TaNb2PO10 (P4mm)

This crystal was derived from TaNb2VO10 (P4mm; itself made from Ta2O5 by substitution) by replacing V by P.

We optimised the atoms and lattice with plane-wave PBEsol in VASP, keeping the symmetry. For comparison we relaxed it with the machine-learned potential SevenNet-l3i5.

Computing times, on virtual CPUs of a shared server
Method | k-points | One run
PBEsol (VASP) | 5×5×3 | 5.2 min on 1 CPU
SevenNet-l3i5 | n/a | under 1 s on 1 CPU
One run is the wall time to compute the 14-atom cell from scratch, at fixed geometry with those k-points, plus any analysis of its bands, orbitals and charges, which differs between methods.

A machine-learned potential finds that this structure, once disturbed, distorts and gains at least 205 meV per atom. The formation energy's elemental references include orthorhombic P.

Property | Method and value
Band gap (eV) | PBEsol gives 0.46
Formation energy (eV/atom) | PBEsol gives −2.438
Volume per atom (Å³) | PBEsol gives 16.55, SevenNet-l3i5 gives 17.11
Harmonic-mean electron mass (m_e) | PBEsol gives 0.377
Harmonic-mean hole mass (m_e) | PBEsol gives 1.52

In PBEsol the gap is direct; the valence edge is mainly O p; the conduction edge is mainly Nb d.

At 0 K, SevenNet-l3i5 finds it unstable, with imaginary vibration at the zone centre (down to 211i cm⁻¹).

The crystal is tetragonal (P4mm). Its primitive cell in extended XYZ format, in Å:
14
Lattice="5.0249 0 0 0 5.0249 0 0 0 9.1788" pbc="T T T"
O 0 0 0.284
O 3.871 1.154 2.207
O 1.154 3.871 2.207
O 1.257 1.257 6.951
O 1.154 1.154 2.207
O 2.512 2.512 4.416
O 1.257 3.768 6.951
O 3.768 1.257 6.951
O 3.871 3.871 2.207
O 3.768 3.768 6.951
P 0 0 1.881
Nb 0 0 7.582
Nb 2.512 2.512 6.319
Ta 2.512 2.512 2.55

Ta has 5 O at 1.87 to 1.95 Å; Nb has 5 O at 1.88 to 1.90 Å; P has 5 O at 1.60 to 1.66 Å.